Relaxed structures: CeAgCuGe2

Biaxial strain was applied to CeAgCuGe2 in the (001) plane. Positive strain is tensile. The atoms and the rest of the lattice relaxed, so that the only stress is the imposed one.

CeAgCuGe2 (I-4m2), spin-polarized, relaxed in PBE (GPAW):
{"group": "I-4m2", "cell": {"a": 4.245, "c": 10.698}, "sites": [["Ag", "2d", 0, 0.5, 0.75], ["Ce", "2a", 0, 0, 0], ["Cu", "2c", 0, 0.5, 0.25], ["Ge", "4e", 0, 0, 0.3844]]}

CeAgCuGe2 (I-4m2), -1% biaxial strain in the (001) plane, spin-polarized, relaxed in PBE (GPAW):
{"group": "I-4m2", "cell": {"a": 4.203, "c": 10.804}, "sites": [["Ag", "2d", 0, 0.5, 0.75], ["Ce", "2a", 0, 0, 0], ["Cu", "2c", 0, 0.5, 0.25], ["Ge", "4e", 0, 0, 0.3854]]}

CeAgCuGe2 (I-4m2), -0.5% biaxial strain in the (001) plane, spin-polarized, relaxed in PBE (GPAW):
{"group": "I-4m2", "cell": {"a": 4.224, "c": 10.75}, "sites": [["Ag", "2d", 0, 0.5, 0.75], ["Ce", "2a", 0, 0, 0], ["Cu", "2c", 0, 0.5, 0.25], ["Ge", "4e", 0, 0, 0.3849]]}

CeAgCuGe2 (I-4m2), +0.5% biaxial strain in the (001) plane, spin-polarized, relaxed in PBE (GPAW):
{"group": "I-4m2", "cell": {"a": 4.267, "c": 10.646}, "sites": [["Ag", "2d", 0, 0.5, 0.75], ["Ce", "2a", 0, 0, 0], ["Cu", "2c", 0, 0.5, 0.25], ["Ge", "4e", 0, 0, 0.3839]]}

CeAgCuGe2 (I-4m2), +1% biaxial strain in the (001) plane, spin-polarized, relaxed in PBE (GPAW):
{"group": "I-4m2", "cell": {"a": 4.288, "c": 10.595}, "sites": [["Ag", "2d", 0, 0.5, 0.75], ["Ce", "2a", 0, 0, 0], ["Cu", "2c", 0, 0.5, 0.25], ["Ge", "4e", 0, 0, 0.3834]]}

CeAgCuGe2 (I-4m2), +1% biaxial strain in the (001) plane, other dimensions held, spin-polarized, relaxed in PBE (GPAW):
{"group": "I-4m2", "cell": {"a": 4.288, "c": 10.698}, "sites": [["Ag", "2d", 0, 0.5, 0.75], ["Ce", "2a", 0, 0, 0], ["Cu", "2c", 0, 0.5, 0.25], ["Ge", "4e", 0, 0, 0.3839]]}
